Relaxed structures: Sc6InN7

In Sc6InN7, every In atom was replaced by Al, Ga or Y. Each began in the structure of Sc6InN7, and the atoms and the lattice relaxed within its symmetry.

Sc6AlN7 (R-3m), relaxed in PBEsol (Quantum ESPRESSO):
{"group": "R-3m", "cell": {"a": 3.124, "c": 53.376}, "sites": [["Al", "3a", 0, 0, 0], ["N", "3b", 0, 0, 0.5], ["N", "6c", 0, 0, 0.0696], ["N", "6c", 0, 0, 0.2152], ["N", "6c", 0, 0, 0.3544], ["Sc", "6c", 0, 0, 0.1424], ["Sc", "6c", 0, 0, 0.2881], ["Sc", "6c", 0, 0, 0.4272]]}

Sc6GaN7 (R-3m), relaxed in PBEsol (Quantum ESPRESSO):
{"group": "R-3m", "cell": {"a": 3.144, "c": 53.411}, "sites": [["Ga", "3a", 0, 0, 0], ["N", "3b", 0, 0, 0.5], ["N", "6c", 0, 0, 0.0699], ["N", "6c", 0, 0, 0.215], ["N", "6c", 0, 0, 0.3554], ["Sc", "6c", 0, 0, 0.1425], ["Sc", "6c", 0, 0, 0.2877], ["Sc", "6c", 0, 0, 0.4274]]}

Sc6GaN7 (R-3m), held on the lattice of Sc6InN7, relaxed in PBEsol (Quantum ESPRESSO):
{"group": "R-3m", "cell": {"a": 3.183, "c": 54.259}, "sites": [["Ga", "3a", 0, 0, 0], ["N", "3b", 0, 0, 0.5], ["N", "6c", 0, 0, 0.07], ["N", "6c", 0, 0, 0.215], ["N", "6c", 0, 0, 0.3555], ["Sc", "6c", 0, 0, 0.1425], ["Sc", "6c", 0, 0, 0.2876], ["Sc", "6c", 0, 0, 0.4275]]}
